Relaxed structures: ZrTi3Si3Ge

One point defect at a time was put into ZrTi3Si3Ge: Si vacancy (site 2 of 3); Ti vacancy (site 1 of 3). The perfect cell has 32 atoms. Its lattice was held, and the atoms relaxed.

ZrTi3Si3Ge (Pm), relaxed in PBEsol (VASP):
{"group": "Pm", "cell": {"a": 5.078, "b": 3.685, "c": 6.639, "beta": 90.62}, "sites": [["Ge", "1b", 0.8575, 0.5, 0.2003], ["Si", "1a", 0.3371, 0, 0.8048], ["Si", "1a", 0.5439, 0, 0.2834], ["Si", "1b", 0.0566, 0.5, 0.7121], ["Ti", "1a", 0.0723, 0, 0.4327], ["Ti", "1a", 0.8254, 0, 0.9219], ["Ti", "1b", 0.3323, 0.5, 0.0701], ["Zr", "1b", 0.5689, 0.5, 0.5748]]}

A neutral Si vacancy (site 2 of 3) in ZrTi3Si3Ge (Pm), 32-atom cell, relaxed in PBEsol (VASP):
31
Lattice="-5.042 0 6.6118 5.1137 0 6.6663 -5.0779 7.3691 -0.0273" pbc="T T T"
Si -3.336 3.685 1.282
Si -4.784 5.515 1.88
Zr -2.175 1.834 2.831
Zr -2.184 5.544 2.831
Ti 0.335 0 3.718
Ti -4.679 3.687 3.765
Si -2.287 0 4.775
Si -2.256 3.696 4.759
Ge -0.687 1.829 5.31
Ge -5.765 5.54 5.282
Ge -0.776 5.609 5.268
Ti -8.46 5.519 6.125
Ti -3.382 1.85 6.153
Ti 1.74 1.851 6.183
Ti -3.338 5.518 6.156
Ti -5.907 3.676 7.106
Ti -0.829 3.693 7.133
Ti -0.847 0 7.166
Ti 4.233 0 7.18
Si -3.329 0 7.936
Si 1.771 0 7.903
Si -3.3 3.684 7.921
Si -4.748 1.854 8.519
Si -4.74 5.522 8.523
Si 0.338 1.847 8.55
Zr -2.148 1.825 9.47
Zr -2.139 5.535 9.47
Ti 0.46 0 10.401
Ti -4.643 3.682 10.404
Si -2.22 3.673 11.398
Ge -0.74 1.76 11.907

A neutral Ti vacancy (site 1 of 3) in ZrTi3Si3Ge (Pm), 32-atom cell, relaxed in PBEsol (VASP):
31
Lattice="-5.042 0 6.6118 5.1137 0 6.6663 -5.0779 7.3691 -0.0273" pbc="T T T"
Si -3.39 3.703 1.284
Si -4.776 5.558 1.943
Zr -2.193 1.858 2.808
Zr -2.164 5.519 2.821
Ti -4.686 3.674 3.741
Si -2.289 0 4.729
Si 2.731 0 4.765
Si -2.266 3.669 4.769
Ge -0.638 1.772 5.203
Ge -5.716 5.597 5.176
Ge -0.694 5.54 5.311
Ti -8.427 5.538 6.128
Ti -3.349 1.831 6.155
Ti 1.739 1.847 6.214
Ti -3.338 5.522 6.187
Ti -5.948 3.693 7.108
Ti -0.87 3.676 7.135
Ti -0.865 0 7.15
Ti 4.214 0 7.168
Si -3.32 0 7.937
Si -3.354 3.666 7.923
Si 1.748 0 7.952
Si 0.326 1.839 8.541
Si -4.752 5.53 8.514
Si -4.741 1.811 8.582
Zr -2.157 5.511 9.447
Zr -2.128 1.85 9.46
Ti 0.423 0 10.42
Ti -4.65 3.696 10.38
Si -2.23 3.7 11.408
Ge -0.658 1.829 11.95
